Relaxed structures: Fe3CoNi8

One point defect at a time was put into Fe3CoNi8: Fe vacancy (next to 2 Co and 10 Ni); Fe-on-Ni antisite (site 2 of 5); Ni vacancy (site 5 of 5). The perfect cell has 24 atoms. Its lattice was held, and the atoms relaxed.

Fe3CoNi8 (P2/m), spin-polarized, relaxed in LDA:
{"group": "P2/m", "cell": {"a": 4.88, "b": 3.433, "c": 7.693, "beta": 107.89}, "sites": [["Co", "1f", 0, 0.5, 0.5], ["Fe", "1d", 0.5, 0, 0], ["Fe", "2m", 0.164, 0, 0.3353], ["Ni", "1a", 0, 0, 0], ["Ni", "1h", 0.5, 0.5, 0.5], ["Ni", "2m", 0.335, 0, 0.6667], ["Ni", "2n", 0.168, 0.5, 0.8333], ["Ni", "2n", 0.331, 0.5, 0.1661]]}

A neutral Fe vacancy (next to 2 Co and 10 Ni) in Fe3CoNi8 (P2/m), 24-atom cell, spin-polarized, relaxed in LDA:
23
Lattice="-4.8801 3.4331 -0.0256 -4.8801 -3.4331 -0.0256 2.4785 0 7.3339" pbc="T T T"
Ni -6.096 -1.715 1.188
Ni -3.659 -1.716 1.197
Ni -6.096 1.715 1.188
Ni -3.659 1.716 1.197
Ni -7.315 0 2.425
Ni -2.434 0 2.43
Fe -4.871 0 2.453
Fe -0.02 0 2.471
Co -6.099 -1.692 3.643
Ni -3.632 -1.732 3.65
Co -6.099 1.692 3.643
Ni -3.632 1.732 3.65
Ni -4.861 0 4.854
Fe -2.401 0 4.858
Ni 0.035 0 4.877
Ni -3.606 -1.738 6.069
Ni -1.188 -1.734 6.082
Ni -3.606 1.738 6.069
Ni -1.188 1.734 6.082
Ni -7.279 0 7.275
Fe -4.828 0 7.283
Ni -2.4 0 7.305
Fe 0.028 0 7.292

A neutral Fe-on-Ni antisite (site 2 of 5) in Fe3CoNi8 (P2/m), 24-atom cell, spin-polarized, relaxed in LDA:
24
Lattice="-4.8801 3.4331 -0.0256 -4.8801 -3.4331 -0.0256 2.4785 0 7.3339" pbc="T T T"
Fe -7.322 0.002 -0.037
Fe -2.442 -0.002 -0.012
Ni -6.106 -1.717 1.19
Ni -3.666 -1.717 1.194
Ni -6.097 1.717 1.188
Ni -3.659 1.717 1.204
Ni -7.316 0.001 2.402
Fe -4.884 -0.005 2.428
Ni -2.435 -0.001 2.428
Fe -0.004 0.005 2.454
Co -6.078 -1.717 3.631
Ni -3.639 -1.717 3.642
Ni -3.643 1.717 3.643
Co -1.208 -1.717 3.651
Fe -7.276 -0.002 4.828
Ni -4.844 0.005 4.858
Fe -2.396 0.002 4.854
Ni 0.036 -0.005 4.883
Fe -3.615 -1.717 6.08
Ni -1.18 -1.717 6.081
Ni -3.618 1.717 6.086
Ni -1.18 1.717 6.101
Ni -2.403 0.008 7.307
Ni -2.403 3.425 7.307

A neutral Ni vacancy (site 5 of 5) in Fe3CoNi8 (P2/m), 24-atom cell, spin-polarized, relaxed in LDA:
{"group": "C2/m", "cell": {"a": 9.76, "b": 6.866, "c": 7.741, "beta": 108.97}, "sites": [["Co", "4i", 0.2499, 0.5, 0.499], ["Fe", "4e", 0.25, 0.25, 0], ["Fe", "8j", 0.0825, 0.2425, 0.3399], ["Ni", "2d", 0, 0.5, 0.5], ["Ni", "4g", 0, 0.2499, 0], ["Ni", "4i", 0.0826, 0.5, 0.8332], ["Ni", "4i", 0.0836, 0, 0.8324], ["Ni", "4i", 0.1662, 0, 0.1674], ["Ni", "4i", 0.1667, 0.5, 0.1694], ["Ni", "8j", 0.1667, 0.2483, 0.6661]]}
